Crystal record: Sr2TlGa3P4 (Cm)

This crystal was derived from SrIn2P2 (R-3m) by replacing In by Ga, then replacing 25% of the Ga by Tl in an ordered pattern.

Method
r2SCAN: meta-GGA DFT, gave the structure
HSE06: hybrid DFT, relaxed for itself
PBEsol: plane-wave DFT, relaxed for itself

Computing times, on virtual CPUs of a shared AMD EPYC server
Method | k-points | One run
r2SCAN | 9×5×9 | 3.6 min on 1 CPU
PBEsol | 9×5×9 | 2.9 min on 1 CPU
HSE06 | 9×5×9 | 1.8 min on 12 CPUs
One run is the wall time to compute the 10-atom cell from scratch, at fixed geometry with those k-points, plus any analysis of its bands, orbitals and charges, which differs between methods.

Spin-orbit coupling is left out of the properties listed below, though the crystal holds Tl. The formation energy's elemental references include orthorhombic P.

Structure
data_Sr2TlGa3P4
_symmetry_space_group_name_H-M 'Cm'
_symmetry_Int_Tables_number 8
_cell_length_a 17.343
_cell_length_b 3.982
_cell_length_c 6.912
_cell_angle_alpha 90
_cell_angle_beta 97.74
_cell_angle_gamma 90
loop_
_atom_site_label
_atom_site_fract_x
_atom_site_fract_y
_atom_site_fract_z
P1 0.3777 0 0.1328
P2 0.881 0 0.6191
P3 0.6105 0 0.8856
P4 0.1178 0 0.3582
Sr1 0.9961 0 0.0016
Sr2 0.5056 0 0.5009
Tl1 0.1853 0 0.734
Ga1 0.6727 0 0.2193
Ga2 0.8174 0 0.269
Ga3 0.3358 0 0.7796

Properties
Property | r2SCAN | HSE06 | PBEsol
Band gap (eV) | 0.27 | 0.58 | n/a
Formation energy (eV/atom) | −0.699 | −0.657 | −0.588
Volume per atom (Å³) | 23.65 | 23.65 | 23.11
Harmonic-mean electron mass (m_e) | n/a | 0.111 | n/a
Harmonic-mean hole mass (m_e) | n/a | 0.13 | n/a

The r2SCAN gap is so narrow that the bands may be crossed or inverted.

Stability
At 0 K, r2SCAN finds no imaginary vibration at the zone centre. Its r2SCAN energy of mixing from SrGa2P2 and SrTl2P2 in the R-3m structure is +15 meV/atom.